Relaxed structures: PNO

In PNO, every P atom was replaced by As or Sb. Each began in the structure of PNO, and the atoms and the lattice relaxed within its symmetry.

PNO (I212121), relaxed in BEEF-vdW (VASP):
{"group": "I2_12_12_1", "cell": {"a": 4.494, "b": 4.8, "c": 7.058}, "sites": [["N", "4a", 0.1426, 0, 0.75], ["O", "4b", 0.25, 0.3747, 0.5], ["P", "4c", 0, 0.25, 0.6394]]}

PNO (I212121), relaxed in r2SCAN+D3(BJ) (VASP):
{"group": "I2_12_12_1", "cell": {"a": 4.391, "b": 4.72, "c": 7.008}, "sites": [["N", "4a", 0.1496, 0, 0.75], ["O", "4b", 0.25, 0.3792, 0.5], ["P", "4c", 0, 0.25, 0.6392]]}

PNO (I212121), relaxed in HSEsol (VASP):
{"group": "I2_12_12_1", "cell": {"a": 4.449, "b": 4.791, "c": 6.995}, "sites": [["N", "4a", 0.1369, 0, 0.75], ["O", "4b", 0.25, 0.3681, 0.5], ["P", "4c", 0, 0.25, 0.639]]}

PNO (I212121), relaxed in PBEsol+D3 (SIESTA):
{"group": "I2_12_12_1", "cell": {"a": 4.323, "b": 4.648, "c": 7.069}, "sites": [["N", "4a", 0.172, 0, 0.75], ["O", "4b", 0.25, 0.3985, 0.5], ["P", "4c", 0, 0.25, 0.639]]}

AsNO (I212121), relaxed in PBEsol (Quantum ESPRESSO):
{"group": "I2_12_12_1", "cell": {"a": 4.874, "b": 5.132, "c": 7.27}, "sites": [["As", "4c", 0, 0.25, 0.6421], ["N", "4a", 0.188, 0, 0.75], ["O", "4b", 0.25, 0.4074, 0.5]]}

AsNO (I212121), relaxed in BEEF-vdW (VASP):
{"group": "I2_12_12_1", "cell": {"a": 4.902, "b": 5.157, "c": 7.377}, "sites": [["As", "4c", 0, 0.25, 0.6423], ["N", "4a", 0.1854, 0, 0.75], ["O", "4b", 0.25, 0.4034, 0.5]]}

AsNO (I212121), relaxed in HSEsol (VASP):
{"group": "I2_12_12_1", "cell": {"a": 4.768, "b": 5.081, "c": 7.302}, "sites": [["As", "4c", 0, 0.25, 0.642], ["N", "4a", 0.1776, 0, 0.75], ["O", "4b", 0.25, 0.3955, 0.5]]}

AsNO (I212121), relaxed in PBEsol+D3 (SIESTA):
{"group": "I2_12_12_1", "cell": {"a": 4.699, "b": 4.991, "c": 7.31}, "sites": [["As", "4c", 0, 0.25, 0.6424], ["N", "4a", 0.21, 0, 0.75], ["O", "4b", 0.25, 0.4251, 0.5]]}

SbNO (I212121), relaxed in HSE06 (VASP):
{"group": "I2_12_12_1", "cell": {"a": 5.357, "b": 5.831, "c": 7.893}, "sites": [["N", "4a", 0.1781, 0.5, 0.25], ["O", "4b", 0.25, 0.1173, 0.5], ["Sb", "4c", 0, 0.25, 0.3538]]}

SbNO (I212121), relaxed in BEEF-vdW (VASP):
{"group": "I2_12_12_1", "cell": {"a": 5.389, "b": 5.894, "c": 7.774}, "sites": [["N", "4a", 0.1925, 0.5, 0.25], ["O", "4b", 0.25, 0.1047, 0.5], ["Sb", "4c", 0, 0.25, 0.352]]}

SbNO (I212121), relaxed in r2SCAN+D3(BJ) (VASP):
{"group": "I2_12_12_1", "cell": {"a": 5.254, "b": 5.807, "c": 7.576}, "sites": [["N", "4a", 0.1975, 0.5, 0.25], ["O", "4b", 0.25, 0.1014, 0.5], ["Sb", "4c", 0, 0.25, 0.3506]]}

SbNO (I212121), relaxed in HSEsol (VASP):
{"group": "I2_12_12_1", "cell": {"a": 5.308, "b": 5.801, "c": 7.789}, "sites": [["N", "4a", 0.1817, 0.5, 0.25], ["O", "4b", 0.25, 0.114, 0.5], ["Sb", "4c", 0, 0.25, 0.3532]]}

AsNO (I212121), held on the lattice of PNO, relaxed in BEEF-vdW (VASP):
{"group": "I2_12_12_1", "cell": {"a": 4.495, "b": 4.801, "c": 7.058}, "sites": [["As", "4c", 0, 0.25, 0.6439], ["N", "4a", 0.2293, 0, 0.75], ["O", "4b", 0.25, 0.4417, 0.5]]}

AsNO (I212121), held on the lattice of PNO, relaxed in HSEsol (VASP):
{"group": "I2_12_12_1", "cell": {"a": 4.448, "b": 4.79, "c": 6.995}, "sites": [["As", "4c", 0, 0.25, 0.6434], ["N", "4a", 0.2184, 0, 0.75], ["O", "4b", 0.25, 0.4309, 0.5]]}

AsNO (I212121), held on the lattice of PNO, relaxed in PBEsol+D3 (SIESTA):
{"group": "I2_12_12_1", "cell": {"a": 4.323, "b": 4.648, "c": 7.069}, "sites": [["As", "4c", 0, 0.25, 0.6432], ["N", "4a", 0.2499, 0, 0.75], ["O", "4b", 0.25, 0.4601, 0.5]]}
